Relaxed structures: MgCd2ZnO4

One point defect at a time was put into MgCd2ZnO4: Zn-on-Cd antisite (site 1 of 2); Zn-on-Cd antisite (site 2 of 2). The perfect cell has 32 atoms. Its lattice was held, and the atoms relaxed.

MgCd2ZnO4 (Pm), relaxed in r2SCAN (VASP):
{"group": "Pm", "cell": {"a": 5.224, "b": 3.418, "c": 6.181, "beta": 90.08}, "sites": [["Cd", "1a", 0.2084, 0, 0.3512], ["Cd", "1b", 0.7108, 0.5, 0.1481], ["Mg", "1a", 0.6978, 0, 0.6722], ["O", "1a", 0.3185, 0, 0.6951], ["O", "1a", 0.7767, 0, 0.3637], ["O", "1b", 0.2781, 0.5, 0.1375], ["O", "1b", 0.8142, 0.5, 0.804], ["Zn", "1b", 0.1954, 0.5, 0.8283]]}

A neutral Zn-on-Cd antisite (site 1 of 2) in MgCd2ZnO4 (Pm), 32-atom cell, relaxed in r2SCAN (VASP):
32
Lattice="-6.1774 0 5.2199 6.1845 0 5.2277 0.0036 6.8356 5.2238" pbc="T T T"
O 0.822 1.709 3.608
Cd 2.149 0.019 4.09
Cd -4.03 0.022 4.189
Zn -1.06 1.709 4.167
O -1.203 1.709 6.16
O -1.219 5.099 6.205
O 2.286 0 6.34
O 5.19 1.709 6.261
O 2.286 3.417 6.34
O -4.027 0.135 6.461
O -4.027 3.283 6.461
Cd 0.934 1.709 6.701
Cd 0.934 5.125 6.734
Mg -2.059 0.03 6.81
Mg 4.204 0.013 6.8
Zn -5.221 1.709 6.816
Mg -2.059 3.387 6.81
Mg 4.204 3.405 6.8
O -1.878 0.022 8.798
O -1.878 3.395 8.798
O 4.269 3.425 8.791
O -1.912 6.829 8.788
O 0.868 1.709 8.919
O -5.33 5.141 8.999
O 0.851 5.112 9.003
Cd -4.028 3.399 9.31
Cd 2.154 3.396 9.416
Zn -1.069 5.124 9.43
Zn 5.112 5.13 9.434
Zn -1.002 1.709 9.466
O -1.215 5.155 11.429
Cd 0.938 5.129 11.958

A neutral Zn-on-Cd antisite (site 1 of 2) in MgCd2ZnO4 (Pm), 32-atom cell, relaxed in PBE (VASP):
32
Lattice="-6.1831 0 5.3975 6.1885 0 5.4034 0.0027 6.8936 5.4004" pbc="T T T"
O 0.83 1.723 3.686
Cd 2.139 0.023 4.269
Zn -1.058 1.723 4.328
Cd -4.04 0.018 4.37
O -1.197 1.723 6.353
O -1.217 5.144 6.396
O 2.281 0.001 6.524
O 5.179 1.723 6.452
O 2.281 3.446 6.524
O -4.032 0.132 6.643
O -4.032 3.314 6.643
Mg 4.205 0.01 7.047
Cd 0.947 1.723 6.981
Mg 4.205 3.437 7.047
Cd 0.945 5.169 7
Mg -2.057 0.03 7.052
Zn -5.223 1.723 7.054
Mg -2.057 3.416 7.052
O -1.888 0.022 9.07
O -1.888 3.425 9.07
O 4.266 3.455 9.067
O -1.919 6.886 9.064
O 0.873 1.723 9.209
O -5.328 5.184 9.264
O 0.858 5.156 9.267
Cd -4.044 3.424 9.666
Zn -1.014 1.723 9.806
Cd 2.148 3.429 9.774
Zn -1.072 5.165 9.77
Zn 5.114 5.176 9.773
O -1.215 5.197 11.796
Cd 0.948 5.171 12.4

A neutral Zn-on-Cd antisite (site 2 of 2) in MgCd2ZnO4 (Pm), 32-atom cell, relaxed in r2SCAN (VASP):
32
Lattice="-6.1774 0 5.2199 6.1845 0 5.2277 0.0036 6.8356 5.2238" pbc="T T T"
O -1.885 0 3.509
O 4.082 0 3.642
O 0.958 1.575 3.853
Cd -4.022 0 4.1
Zn 2.134 0 4.234
Zn -1.017 1.668 4.207
O 2.273 0 6.239
O -1.212 1.684 6.205
O 5.005 1.719 6.197
O -1.176 5.117 6.193
O -3.943 0 6.315
O -3.926 3.401 6.395
O 2.255 3.435 6.399
Mg 4.162 0 6.748
Cd 0.938 1.695 6.684
Cd -5.243 1.686 6.796
Mg -2.009 3.412 6.803
Mg 4.172 3.424 6.807
Cd 0.938 5.149 6.8
Mg -2.074 0 6.851
O 4.318 3.383 8.797
O -1.863 3.452 8.793
O 0.822 1.71 8.94
O -5.359 5.126 8.936
O 0.962 5.261 9.077
Zn -1.092 1.7 9.421
Cd -4.016 3.423 9.354
Cd 2.165 3.413 9.358
Zn 5.089 5.135 9.425
Zn -1.014 5.167 9.431
O -1.209 5.152 11.429
Cd 0.942 5.141 11.907

A neutral Zn-on-Cd antisite (site 2 of 2) in MgCd2ZnO4 (Pm), 32-atom cell, relaxed in PBE (VASP):
32
Lattice="-6.1831 0 5.3975 6.1885 0 5.4034 0.0027 6.8936 5.4004" pbc="T T T"
O -1.901 0 3.613
O 4.093 0 3.734
O 0.959 1.592 3.944
Cd -4.039 0 4.296
Zn 2.133 0 4.382
Zn -1.027 1.686 4.369
O 2.27 0 6.403
O -1.21 1.701 6.397
O 5.008 1.732 6.391
O -1.178 5.161 6.388
O -3.951 0 6.52
O -3.934 3.431 6.575
O 2.251 3.463 6.578
Cd 0.952 1.704 6.947
Mg 4.162 0 6.995
Mg -2.011 3.442 7.048
Mg -2.067 0 7.091
Cd -5.239 1.706 7.065
Mg 4.175 3.452 7.051
Cd 0.946 5.188 7.068
O 4.312 3.416 9.07
O -1.874 3.478 9.067
O 0.831 1.724 9.209
O -5.355 5.169 9.206
O 0.962 5.301 9.345
Cd -4.03 3.45 9.711
Cd 2.156 3.444 9.714
Zn -1.092 1.715 9.763
Zn -1.025 5.208 9.77
Zn 5.094 5.179 9.766
O -1.207 5.192 11.797
Cd 0.954 5.189 12.347
